Relaxed structures: PdSe

Biaxial strain was applied to PdSe in the (001) plane. Positive strain is tensile. The atoms and the rest of the lattice relaxed, so that the only stress is the imposed one.

PdSe (P42/m), -3% biaxial strain in the (001) plane, relaxed in PBE (VASP):
{"group": "P4_2/m", "cell": {"a": 6.633, "c": 7.234}, "sites": [["Pd", "2c", 0, 0.5, 0], ["Pd", "2e", 0, 0, 0.25], ["Pd", "4j", 0.2651, 0.527, 0.5], ["Se", "8k", 0.1976, 0.3106, 0.2272]]}

PdSe (P42/m), -1.5% biaxial strain in the (001) plane, relaxed in PBE (VASP):
{"group": "P4_2/m", "cell": {"a": 6.735, "c": 7.119}, "sites": [["Pd", "2c", 0, 0.5, 0], ["Pd", "2e", 0, 0, 0.25], ["Pd", "4j", 0.263, 0.5284, 0.5], ["Se", "8k", 0.1959, 0.3088, 0.2275]]}

PdSe (P42/m), +1.5% biaxial strain in the (001) plane, relaxed in PBE (VASP):
{"group": "P4_2/m", "cell": {"a": 6.94, "c": 6.906}, "sites": [["Pd", "2c", 0, 0.5, 0], ["Pd", "2e", 0, 0, 0.25], ["Pd", "4j", 0.2576, 0.5316, 0.5], ["Se", "8k", 0.1923, 0.3058, 0.2285]]}

PdSe (P42/m), +3% biaxial strain in the (001) plane, relaxed in PBE (VASP):
{"group": "P4_2/m", "cell": {"a": 7.043, "c": 6.8}, "sites": [["Pd", "2c", 0, 0.5, 0], ["Pd", "2e", 0, 0, 0.25], ["Pd", "4j", 0.2546, 0.5332, 0.5], ["Se", "8k", 0.1906, 0.3045, 0.229]]}

PdSe (P42/m), +3% biaxial strain in the (001) plane, other dimensions held, relaxed in PBE (VASP):
{"group": "P4_2/m", "cell": {"a": 7.043, "c": 7.01}, "sites": [["Pd", "2c", 0, 0.5, 0], ["Pd", "2e", 0, 0, 0.25], ["Pd", "4j", 0.2563, 0.5334, 0.5], ["Se", "8k", 0.191, 0.3072, 0.2271]]}
